Crystal record: Mg3Zn5S6Te2 (P3m1)

Mg3Zn5S6Te2 was derived from Cd3Zn5S6Te2 (P3m1; itself made from ZnS by substitution) by replacing Cd by Mg.

How was it computed?
Our DFT code relaxed the cell in r2SCAN, with our DFT code's soft PAW datasets, plane waves to 500 eV, Gaussian smearing of 0.02 eV. That geometry also served for the hybrid HSE06 (VASP). A copy was also relaxed with PBEsol (our DFT code).

Computing times, on virtual CPUs of a shared Intel Xeon server
Method | k-points | One run
r2SCAN (our DFT code) | 7×7×1 | 2.3 min on 1 CPU
PBEsol (our DFT code) | 7×7×1 | 91 s on 1 CPU
r2SCAN+rVV10+SOC (our DFT code) | 7×7×1 | 2.9 min on 2 CPUs
HSE06 (VASP) | 4×4×1 | not given
HISS+SOC (our DFT code) | 4×4×1 | 3.4 min on 16 CPUs
HSE06 (our DFT code) | 4×4×1 | 2.4 min on 2 CPUs
One run is the wall time to compute the 16-atom cell from scratch, at fixed geometry with those k-points, plus any analysis of its bands, orbitals and charges, which differs between methods. Semilocal runs correct the energies, forces and stresses of HSE06 (VASP), HISS+SOC (our DFT code) and HSE06 (our DFT code) for a coarse k-mesh, and a single run's time leaves them out.

Spin-orbit coupling is left out of the properties listed below, though the crystal holds Te. The formation energy's elemental references include the S8 molecule. The HSE06 k-mesh is coarse, which can put its gap about 0.1 eV off.

Where are the atoms?
The crystal is trigonal (P3m1). Its primitive cell in extended XYZ format, in Å:
16
Lattice="-2.0111 3.4834 0 -2.0111 -3.4834 0 0 0 26.2124" pbc="T T T"
S -2.011 -1.161 15.76
S -2.011 1.161 5.783
S 0 0 9.044
S -2.011 1.161 21.792
S 0 0 18.771
S -2.011 -1.161 2.554
Zn -2.011 1.161 19.451
Zn -2.011 -1.161 0.232
Zn -2.011 1.161 9.726
Zn -2.011 -1.161 13.436
Zn 0 0 16.425
Mg -2.011 1.161 3.324
Mg 0 0 22.554
Mg 0 0 6.584
Te 0 0 25.353
Te -2.011 1.161 12.367

What is known of its stability?
At 0 K, PBEsol finds no imaginary vibration at the zone centre.

What does the calculation predict?
Method | Band gap (eV) | Formation energy (eV/atom) | Volume per atom (Å³) | Bulk modulus (GPa)
r2SCAN | 0.94 | −1.083 | 22.95 | 61
HSE06 | 1.41 | n/a | n/a | n/a
PBEsol | 0.43 | −0.892 | 22.60 | 60

In r2SCAN the gap is direct; the valence edge is mainly Te p; the conduction edge is mainly Zn s and S s.